Relaxed structures: Nb2PtNi

In Nb2PtNi, a fraction x of the Ni atoms was replaced by Cu. Every composition used one cell of 12 atoms with 3 of these sites, and the atoms and the lattice relaxed.

Nb2PtNi (Cmmm), relaxed in r2SCAN (our DFT code):
{"group": "Cmmm", "cell": {"a": 5.489, "b": 5.498, "c": 4.018}, "sites": [["Nb", "4f", 0.25, 0.25, 0.5], ["Ni", "2a", 0, 0, 0], ["Pt", "2b", 0, 0.5, 0]]}

Nb2PtNi (Cmmm), relaxed in PBEsol (our DFT code):
{"group": "Cmmm", "cell": {"a": 5.459, "b": 5.469, "c": 3.985}, "sites": [["Nb", "4f", 0.25, 0.25, 0.5], ["Ni", "2a", 0, 0, 0], ["Pt", "2b", 0, 0.5, 0]]}

Nb2PtNi (started in Cmmm), relaxed in vdW-DF2 (VASP):
{"group": "C2/m", "cell": {"a": 5.681, "b": 5.675, "c": 4.115, "beta": 90.02}, "sites": [["Nb", "4f", 0.25, 0.25, 0.5], ["Ni", "2a", 0, 0, 0], ["Pt", "2b", 0, 0.5, 0]]}

Nb2PtNi (Cmmm), relaxed in r2SCAN+rVV10 (our DFT code):
{"group": "Cmmm", "cell": {"a": 5.471, "b": 5.481, "c": 4.007}, "sites": [["Nb", "4f", 0.25, 0.25, 0.5], ["Ni", "2a", 0, 0, 0], ["Pt", "2b", 0, 0.5, 0]]}

Nb2PtNi (Cmmm), relaxed in HSE06 (our DFT code):
{"group": "Cmmm", "cell": {"a": 5.456, "b": 5.462, "c": 4.024}, "sites": [["Nb", "4f", 0.25, 0.25, 0.5], ["Ni", "2a", 0, 0, 0], ["Pt", "2b", 0, 0.5, 0]]}

Nb2PtNi (started in Cmmm), relaxed in HISS (our DFT code):
{"group": "C2/m", "cell": {"a": 5.448, "b": 5.438, "c": 4.021, "beta": 90.01}, "sites": [["Nb", "4f", 0.25, 0.25, 0.5], ["Ni", "2a", 0, 0, 0], ["Pt", "2b", 0, 0.5, 0]]}

Nb2PtNi (Cmmm), relaxed in LDA (SIESTA):
{"group": "Cmmm", "cell": {"a": 5.433, "b": 5.439, "c": 3.953}, "sites": [["Nb", "4f", 0.25, 0.25, 0.5], ["Ni", "2a", 0, 0, 0], ["Pt", "2b", 0, 0.5, 0]]}

Nb6Pt3CuNi2 (C2/m), relaxed in PBEsol (our DFT code):
{"group": "C2/m", "cell": {"a": 9.693, "b": 5.473, "c": 6.783, "beta": 91.66}, "sites": [["Cu", "2a", 0, 0, 0], ["Nb", "4e", 0.25, 0.25, 0], ["Nb", "8j", 0.0839, 0.2511, 0.6644], ["Ni", "4i", 0.1658, 0.5, 0.3308], ["Pt", "2b", 0, 0.5, 0], ["Pt", "4i", 0.1672, 0, 0.3341]]}

Nb6Pt3CuNi2 (C2/m), relaxed in vdW-DF2 (VASP):
{"group": "C2/m", "cell": {"a": 10.037, "b": 5.685, "c": 7.035, "beta": 91.39}, "sites": [["Cu", "2a", 0, 0, 0], ["Nb", "4e", 0.25, 0.25, 0], ["Nb", "8j", 0.0839, 0.2511, 0.6641], ["Ni", "4i", 0.1656, 0.5, 0.33], ["Pt", "2b", 0, 0.5, 0], ["Pt", "4i", 0.1674, 0, 0.3346]]}

Nb6Pt3CuNi2 (C2/m), relaxed in r2SCAN+rVV10 (our DFT code):
{"group": "C2/m", "cell": {"a": 9.735, "b": 5.485, "c": 6.807, "beta": 91.8}, "sites": [["Cu", "2a", 0, 0, 0], ["Nb", "4e", 0.25, 0.25, 0], ["Nb", "8j", 0.0838, 0.251, 0.6644], ["Ni", "4i", 0.1658, 0.5, 0.3306], ["Pt", "2b", 0, 0.5, 0], ["Pt", "4i", 0.1673, 0, 0.3342]]}

Nb6Pt3CuNi2 (C2/m), relaxed in HSE06 (our DFT code):
{"group": "C2/m", "cell": {"a": 9.757, "b": 5.473, "c": 6.81, "beta": 92.12}, "sites": [["Cu", "2a", 0, 0, 0], ["Nb", "4e", 0.25, 0.25, 0], ["Nb", "8j", 0.0834, 0.2511, 0.6639], ["Ni", "4i", 0.1658, 0.5, 0.3299], ["Pt", "2b", 0, 0.5, 0], ["Pt", "4i", 0.1679, 0, 0.3349]]}

Nb6Pt3CuNi2 (C2/m), relaxed in HISS (our DFT code):
{"group": "C2/m", "cell": {"a": 9.743, "b": 5.458, "c": 6.799, "beta": 92.2}, "sites": [["Cu", "2a", 0, 0, 0], ["Nb", "4e", 0.25, 0.25, 0], ["Nb", "8j", 0.0833, 0.251, 0.6637], ["Ni", "4i", 0.166, 0.5, 0.33], ["Pt", "2b", 0, 0.5, 0], ["Pt", "4i", 0.1681, 0, 0.3349]]}

Nb6Pt3CuNi2 (C2/m), relaxed in LDA (SIESTA):
{"group": "C2/m", "cell": {"a": 9.626, "b": 5.441, "c": 6.741, "beta": 91.58}, "sites": [["Cu", "2a", 0, 0, 0], ["Nb", "4e", 0.25, 0.25, 0], ["Nb", "8j", 0.084, 0.2511, 0.6644], ["Ni", "4i", 0.1657, 0.5, 0.3308], ["Pt", "2b", 0, 0.5, 0], ["Pt", "4i", 0.1671, 0, 0.3342]]}

Nb6Pt3Cu2Ni (C2/m), relaxed in PBEsol (our DFT code):
{"group": "C2/m", "cell": {"a": 9.714, "b": 5.488, "c": 6.802, "beta": 91.69}, "sites": [["Cu", "4i", 0.1674, 0.5, 0.8358], ["Nb", "4f", 0.25, 0.25, 0.5], ["Nb", "8j", 0.083, 0.2491, 0.1684], ["Ni", "2c", 0, 0, 0.5], ["Pt", "2d", 0, 0.5, 0.5], ["Pt", "4i", 0.1659, 0, 0.8318]]}

Nb6Pt3Cu2Ni (C2/m), relaxed in vdW-DF2 (VASP):
{"group": "C2/m", "cell": {"a": 10.068, "b": 5.701, "c": 7.057, "beta": 91.48}, "sites": [["Cu", "4i", 0.1674, 0.5, 0.8363], ["Nb", "4f", 0.25, 0.25, 0.5], ["Nb", "8j", 0.0831, 0.249, 0.1687], ["Ni", "2c", 0, 0, 0.5], ["Pt", "2d", 0, 0.5, 0.5], ["Pt", "4i", 0.1657, 0, 0.8314]]}

Nb6Pt3Cu2Ni (C2/m), relaxed in r2SCAN+rVV10 (our DFT code):
{"group": "C2/m", "cell": {"a": 9.756, "b": 5.503, "c": 6.826, "beta": 91.79}, "sites": [["Cu", "4i", 0.1673, 0.5, 0.8359], ["Nb", "4f", 0.25, 0.25, 0.5], ["Nb", "8j", 0.0832, 0.2492, 0.1683], ["Ni", "2c", 0, 0, 0.5], ["Pt", "2d", 0, 0.5, 0.5], ["Pt", "4i", 0.1658, 0, 0.8316]]}

Nb2PtCu (C2/m), relaxed in r2SCAN (our DFT code):
{"group": "C2/m", "cell": {"a": 5.544, "b": 5.554, "c": 4.04, "beta": 90.01}, "sites": [["Cu", "2a", 0, 0, 0], ["Nb", "4f", 0.25, 0.25, 0.5], ["Pt", "2b", 0, 0.5, 0]]}

Nb2PtCu (C2/m), relaxed in PBEsol (our DFT code):
{"group": "C2/m", "cell": {"a": 5.513, "b": 5.517, "c": 4.006, "beta": 90.01}, "sites": [["Cu", "2a", 0, 0, 0], ["Nb", "4f", 0.25, 0.25, 0.5], ["Pt", "2b", 0, 0.5, 0]]}

Nb2PtCu (C2/m), relaxed in vdW-DF2 (VASP):
{"group": "C2/m", "cell": {"a": 5.729, "b": 5.734, "c": 4.148, "beta": 90.01}, "sites": [["Cu", "2a", 0, 0, 0], ["Nb", "4f", 0.25, 0.25, 0.5], ["Pt", "2b", 0, 0.5, 0]]}

Nb2PtCu (C2/m), relaxed in r2SCAN+rVV10 (our DFT code):
{"group": "C2/m", "cell": {"a": 5.526, "b": 5.535, "c": 4.027, "beta": 90.01}, "sites": [["Cu", "2a", 0, 0, 0], ["Nb", "4f", 0.25, 0.25, 0.5], ["Pt", "2b", 0, 0.5, 0]]}
